Computed properties of V6O (P-31m)

This crystal was built from Ti6O (P-31m) by replacing Ti by V.

Our DFT code relaxed the cell in r2SCAN, with our DFT code's soft PAW datasets, plane waves to 500 eV, Gaussian smearing of 0.1 eV. A copy was also relaxed with the hybrid HSE06 (our DFT code), PBEsol (our DFT code) and the machine-learned potential PET-OMat-S.

Computing times, on virtual CPUs of a shared AMD EPYC server
Method | k-points | One run
r2SCAN (our DFT code) | 9×9×9 | 45 s on 1 CPU
PBEsol (our DFT code) | 9×9×9 | 32 s on 1 CPU
r2SCAN (our DFT code, second run) | 9×9×9 | 30 s on 1 CPU
r2SCAN-L (VASP) | 9×9×9 | not given
HSE06 (our DFT code) | 7×7×7 | 40 s on 4 CPUs
PET-OMat-S | n/a | under 1 s on 1 CPU
PBEsol+DMFT (w2dynamics) | 10×12×12 | not given
One run is the wall time to compute the 7-atom cell from scratch, at fixed geometry with those k-points, plus any analysis of its bands, orbitals and charges, which differs between methods. DMFT's k-points and times are for primitive cells, which can have fewer atoms, and one run covers its bands and all the iterations of its loop.

HSE06 tends to make a metal's bands too wide and its moments too large, so a GGA is often nearer to measurement. The density of states is a broadened average over interpolated bands, and can be 20% or more from the value at the Fermi level itself.

Formation energy (eV/atom): r2SCAN gives −0.489, HSE06 gives −0.465, PBEsol gives −0.473
Volume per atom (Å³): r2SCAN gives 12.36, HSE06 gives 12.15, PBEsol gives 12.11, PET-OMat-S gives 15.76
Bulk modulus (GPa): PET-OMat-S gives 81
Density of states at E_F (states/eV per atom): r2SCAN gives 1.35, HSE06 gives 0.93, PBEsol gives 1.41
Highest phonon at Γ (cm⁻¹): PBEsol gives 584, PET-OMat-S gives 416

It has no band gap in r2SCAN, and the states at the Fermi level are mainly V d. It has none in HSE06 either. Dynamical mean-field theory (PBEsol+DMFT in w2dynamics; U = 5.8 eV and J = 0.64 eV on V d; a static U of 8 eV on O p) describes the paramagnet at 600 K. Such results depend on U and J, and some true Mott insulators stay metals. The paramagnet is a Fermi liquid. It has a mass enhancement of 1.4 and no large unscreened d moment.

At 0 K, PBEsol finds it unstable, with imaginary vibration at the zone centre (down to 115i cm⁻¹).

Trigonal, P-31m (No. 162), with a = 4.646 Å, c = 4.629 Å
O 1a (0, 0, 0)
V 6k (0, 0.3422, 0.256)